Relaxed structures from a DFT study of interstitial Pt in C (Fd-3m)

They can include metastable forms and reference structures, such as a clean host or a free molecule. Learned potentials proposed many of the starting structures, and made any amorphous part.

A periodic cell (C128Pt, charge -2, net moment 2 μB), relaxed in DD-RSH-CAM:
129
Lattice="7.1195 -7.1195 0 7.1195 0 7.1195 0 -7.1195 7.1195" pbc="T T T"
C 4.858 -3.92 1.225
C 6.659 -5.769 1.337
C 3.098 -2.173 1.285
C 1.329 -0.423 1.313
C 3.855 -4.701 2.023
C 7.586 -8.489 2.189
C 5.855 -6.785 2.228
C 2.151 -3.051 2.163
C 6.743 -7.696 3.036
C 2.986 -3.876 2.987
C 4.859 -2.109 3.024
C 8.406 -5.764 3.109
C 1.327 -2.208 3.083
C 3.099 -0.406 3.088
C 5.293 -6.287 3.471
Pt 4.975 -4.487 3.578
C 3.86 -2.904 3.804
C 7.546 -6.786 3.937
C 7.573 -10.239 3.984
C 5.781 -8.54 3.988
C 9.329 -8.424 3.989
C 4.031 -6.805 4.049
C 2.233 -4.86 3.961
C 6.327 -6.259 4.575
C 3.116 -2.186 4.848
C 6.681 -9.377 4.876
C 4.813 -7.736 4.945
C 8.442 -7.561 4.867
C 3.165 -5.772 4.873
C 10.214 -5.763 4.873
C 1.352 -4.001 4.87
C 8.475 -3.925 4.881
C 6.665 -2.194 4.879
C 4.888 -0.418 4.874
C 6.454 -4.984 5.086
C 5.276 -4.242 5.381
C 9.375 -10.229 5.748
C 7.569 -12 5.763
C 5.78 -10.241 5.767
C 3.958 -8.518 5.789
C 7.57 -8.467 5.76
C 11.121 -8.429 5.762
C 5.701 -6.868 5.776
C 2.229 -6.651 5.761
C 9.314 -6.644 5.755
C 4.053 -4.936 5.882
C 7.596 -4.691 5.852
C 5.846 -3.036 5.906
C 4.881 -9.339 6.644
C 8.476 -9.343 6.639
C 6.67 -7.587 6.646
C 8.422 -5.736 6.634
C 10.222 -3.976 6.636
C 6.676 -11.119 6.655
C 3.107 -7.554 6.655
C 10.23 -7.537 6.653
C 4.89 -5.856 6.711
C 1.341 -5.766 6.654
C 12.008 -5.766 6.655
C 3.143 -4.001 6.666
C 4.896 -2.182 6.684
C 8.457 -2.181 6.659
C 6.671 -0.416 6.658
C 6.757 -3.872 6.799
C 7.555 -13.763 7.549
C 5.763 -11.993 7.545
C 9.352 -11.992 7.54
C 3.994 -10.183 7.495
C 7.575 -10.213 7.525
C 2.216 -8.41 7.533
C 5.786 -8.431 7.524
C 9.348 -8.436 7.539
C 7.552 -6.647 7.524
C 9.321 -4.873 7.521
C 11.129 -10.217 7.554
C 12.898 -8.423 7.561
C 4 -6.681 7.567
C 11.122 -6.648 7.553
C 5.812 -4.887 7.581
C 7.592 -3.048 7.61
C 8.468 -11.111 8.416
C 6.688 -9.275 8.377
C 10.238 -9.332 8.437
C 4.89 -7.534 8.421
C 8.465 -7.528 8.423
C 3.105 -5.771 8.441
C 6.683 -5.769 8.447
C 10.227 -5.736 8.41
C 4.898 -4.002 8.443
C 8.446 -3.965 8.432
C 12.02 -7.555 8.453
C 6.684 -2.205 8.45
C 5.812 -10.113 9.224
C 9.318 -13.761 9.334
C 7.557 -11.968 9.311
C 11.113 -12.002 9.329
C 9.34 -10.214 9.321
C 12.904 -10.237 9.326
C 11.126 -8.453 9.327
C 3.995 -8.377 9.281
C 7.572 -8.409 9.304
C 5.782 -6.654 9.324
C 9.364 -6.642 9.32
C 7.573 -4.88 9.327
C 6.785 -10.945 10.062
C 10.215 -11.119 10.216
C 12.009 -9.373 10.212
C 8.465 -9.294 10.208
C 10.251 -7.561 10.218
C 6.675 -7.538 10.212
C 4.889 -5.769 10.216
C 8.468 -5.764 10.215
C 6.68 -4.002 10.217
C 11.109 -13.768 11.105
C 9.31 -11.994 11.119
C 12.901 -12.005 11.105
C 7.573 -10.173 11.077
C 11.106 -10.241 11.104
C 5.765 -8.422 11.095
C 9.346 -8.429 11.095
C 7.568 -6.652 11.1
C 12.007 -11.123 11.993
C 10.216 -9.346 11.996
C 8.46 -7.537 11.991
C 6.678 -5.769 11.994
C 12.897 -13.771 12.884
C 11.109 -12.001 12.881
C 9.344 -10.195 12.872
C 7.56 -8.42 12.879

A periodic cell (C128Pt, net moment 2 μB), relaxed in HSE06:
129
Lattice="7.1195 -7.1195 0 7.1195 0 7.1195 0 -7.1195 7.1195" pbc="T T T"
C 6.648 -5.773 1.324
C 4.891 -4 1.328
C 3.11 -2.208 1.331
C 1.32 -0.43 1.328
C 7.547 -8.478 2.191
C 5.738 -6.748 2.151
C 3.931 -4.923 2.166
C 2.22 -3.106 2.222
C 4.61 -6.048 2.887
C 6.652 -7.654 3.039
C 8.42 -5.781 3.123
C 3.101 -4.001 3.105
C 1.326 -2.229 3.1
C 4.891 -2.186 3.104
C 3.101 -0.429 3.104
Pt 5.717 -4.922 3.815
C 7.563 -6.863 3.921
C 7.55 -10.239 3.988
C 5.745 -8.504 3.972
C 9.339 -8.461 3.991
C 3.903 -6.76 3.965
C 2.21 -4.889 3.987
C 3.97 -3.062 4.007
C 6.588 -6.355 4.834
C 6.655 -9.363 4.875
C 4.81 -7.658 4.876
C 8.46 -7.613 4.866
C 3.095 -5.784 4.87
C 10.216 -5.766 4.882
C 1.323 -4.003 4.878
C 8.546 -3.87 4.915
C 3.086 -2.195 4.878
C 6.674 -2.169 4.886
C 4.879 -0.419 4.88
C 4.777 -3.823 5.021
C 6.917 -5.148 5.143
C 7.55 -12.005 5.772
C 5.767 -10.238 5.773
C 9.328 -10.231 5.768
C 3.967 -8.48 5.773
C 7.549 -8.481 5.77
C 11.1 -8.425 5.767
C 5.689 -6.869 5.791
C 2.209 -6.658 5.773
C 9.311 -6.648 5.754
C 3.982 -4.875 5.782
C 5.777 -3.033 5.814
C 7.763 -4.611 5.97
C 10.203 -7.544 6.644
C 4.903 -5.788 6.634
C 6.66 -11.121 6.662
C 4.881 -9.349 6.667
C 8.44 -9.349 6.655
C 3.105 -7.55 6.661
C 6.643 -7.614 6.679
C 1.322 -5.771 6.664
C 11.997 -5.772 6.659
C 8.473 -5.727 6.686
C 3.093 -4.001 6.67
C 10.241 -3.978 6.672
C 4.877 -2.18 6.674
C 8.46 -2.174 6.679
C 6.66 -0.421 6.666
C 6.703 -3.877 6.754
C 9.334 -12.001 7.548
C 7.551 -10.226 7.545
C 11.108 -10.223 7.546
C 9.32 -8.443 7.537
C 12.885 -8.444 7.542
C 3.997 -6.658 7.545
C 11.093 -6.667 7.529
C 7.534 -6.647 7.526
C 5.795 -4.874 7.539
C 7.548 -13.775 7.558
C 5.767 -12.005 7.555
C 4.003 -10.225 7.567
C 5.774 -8.456 7.557
C 2.22 -8.423 7.563
C 9.341 -4.876 7.561
C 7.564 -3.039 7.609
C 8.463 -11.114 8.423
C 6.663 -9.301 8.413
C 10.216 -9.341 8.428
C 11.986 -7.595 8.393
C 4.886 -7.548 8.438
C 8.428 -7.541 8.417
C 3.103 -5.773 8.44
C 6.663 -5.766 8.431
C 10.184 -5.77 8.402
C 4.883 -4 8.429
C 6.664 -2.204 8.45
C 8.451 -3.979 8.457
C 9.325 -13.777 9.339
C 7.58 -11.975 9.317
C 11.108 -12.004 9.326
C 5.803 -10.157 9.303
C 9.335 -10.216 9.324
C 12.888 -10.236 9.322
C 11.092 -8.47 9.315
C 3.994 -8.431 9.334
C 7.552 -8.418 9.315
C 5.771 -6.653 9.324
C 9.307 -6.669 9.312
C 7.552 -4.881 9.328
C 6.856 -10.863 10.095
C 10.215 -11.117 10.217
C 11.986 -9.368 10.205
C 8.474 -9.282 10.215
C 10.165 -7.604 10.212
C 6.663 -7.536 10.214
C 4.88 -5.77 10.217
C 8.438 -5.773 10.213
C 6.661 -4.002 10.216
C 11.106 -13.773 11.11
C 9.325 -11.989 11.134
C 12.888 -12.005 11.108
C 11.103 -10.235 11.109
C 7.625 -10.12 11.107
C 5.774 -8.418 11.111
C 9.322 -8.44 11.106
C 7.55 -6.655 11.107
C 11.999 -11.12 11.999
C 10.232 -9.323 12.004
C 8.443 -7.54 12
C 6.661 -5.771 12
C 12.888 -13.775 12.891
C 11.11 -12 12.893
C 9.392 -10.157 12.905
C 7.557 -8.414 12.9

A periodic cell (C128Pt, net moment 2 μB), relaxed in DD-RSH-CAM:
129
Lattice="7.1195 -7.1195 0 7.1195 0 7.1195 0 -7.1195 7.1195" pbc="T T T"
C 6.648 -5.772 1.323
C 4.891 -4 1.328
C 3.11 -2.209 1.331
C 1.32 -0.43 1.329
C 7.546 -8.478 2.192
C 5.737 -6.746 2.154
C 3.932 -4.923 2.167
C 2.22 -3.106 2.222
C 4.609 -6.047 2.89
C 6.652 -7.654 3.04
C 8.419 -5.78 3.123
C 3.1 -4.002 3.105
C 1.326 -2.229 3.1
C 4.891 -2.186 3.104
C 3.101 -0.429 3.104
Pt 5.719 -4.92 3.812
C 7.561 -6.863 3.922
C 7.55 -10.239 3.988
C 5.745 -8.504 3.972
C 9.339 -8.461 3.991
C 3.903 -6.76 3.964
C 2.209 -4.889 3.988
C 3.972 -3.063 4.007
C 6.589 -6.354 4.837
C 6.655 -9.363 4.875
C 4.81 -7.658 4.877
C 8.46 -7.612 4.865
C 3.094 -5.784 4.869
C 10.217 -5.766 4.882
C 1.322 -4.003 4.878
C 8.546 -3.87 4.915
C 3.086 -2.196 4.877
C 6.674 -2.17 4.885
C 4.878 -0.419 4.88
C 4.776 -3.826 5.02
C 6.917 -5.148 5.144
C 7.55 -12.005 5.772
C 5.767 -10.238 5.773
C 9.329 -10.231 5.768
C 3.967 -8.48 5.772
C 7.549 -8.481 5.77
C 11.1 -8.426 5.767
C 5.689 -6.868 5.789
C 2.21 -6.658 5.773
C 9.311 -6.648 5.754
C 3.983 -4.875 5.78
C 5.776 -3.035 5.812
C 7.762 -4.611 5.968
C 10.204 -7.544 6.645
C 4.903 -5.789 6.633
C 6.661 -11.12 6.662
C 4.881 -9.349 6.668
C 8.44 -9.349 6.655
C 3.105 -7.551 6.661
C 6.642 -7.614 6.678
C 1.322 -5.771 6.664
C 11.996 -5.773 6.659
C 8.473 -5.726 6.686
C 3.093 -4.002 6.67
C 10.241 -3.979 6.672
C 4.878 -2.18 6.673
C 8.46 -2.174 6.679
C 6.66 -0.421 6.665
C 6.703 -3.877 6.753
C 9.334 -12.001 7.548
C 7.551 -10.225 7.545
C 11.108 -10.223 7.545
C 9.321 -8.443 7.537
C 12.885 -8.444 7.542
C 3.997 -6.659 7.545
C 11.092 -6.667 7.53
C 7.533 -6.647 7.526
C 5.796 -4.874 7.539
C 7.548 -13.775 7.558
C 5.767 -12.005 7.554
C 4.003 -10.225 7.566
C 5.775 -8.456 7.557
C 2.22 -8.422 7.563
C 9.34 -4.877 7.561
C 7.563 -3.039 7.609
C 8.463 -11.114 8.423
C 6.662 -9.302 8.414
C 10.216 -9.34 8.428
C 11.987 -7.594 8.394
C 4.886 -7.549 8.438
C 8.428 -7.541 8.418
C 3.103 -5.773 8.44
C 6.663 -5.766 8.431
C 10.184 -5.769 8.403
C 4.883 -4 8.428
C 6.664 -2.204 8.45
C 8.451 -3.98 8.457
C 9.325 -13.777 9.34
C 7.581 -11.974 9.317
C 11.108 -12.004 9.326
C 5.804 -10.157 9.304
C 9.335 -10.216 9.324
C 12.888 -10.236 9.322
C 11.092 -8.469 9.316
C 3.994 -8.431 9.334
C 7.552 -8.418 9.315
C 5.77 -6.654 9.324
C 9.306 -6.669 9.312
C 7.552 -4.881 9.328
C 6.858 -10.862 10.095
C 10.215 -11.117 10.217
C 11.986 -9.368 10.205
C 8.474 -9.281 10.216
C 10.165 -7.603 10.214
C 6.663 -7.536 10.214
C 4.88 -5.77 10.217
C 8.437 -5.773 10.213
C 6.661 -4.002 10.216
C 11.106 -13.774 11.11
C 9.325 -11.989 11.135
C 12.888 -12.005 11.108
C 11.104 -10.235 11.108
C 7.625 -10.12 11.106
C 5.774 -8.418 11.111
C 9.323 -8.44 11.106
C 7.549 -6.654 11.107
C 11.999 -11.121 11.999
C 10.232 -9.324 12.004
C 8.442 -7.54 12
C 6.661 -5.771 12
C 12.888 -13.775 12.891
C 11.11 -12 12.893
C 9.392 -10.158 12.904
C 7.557 -8.414 12.9
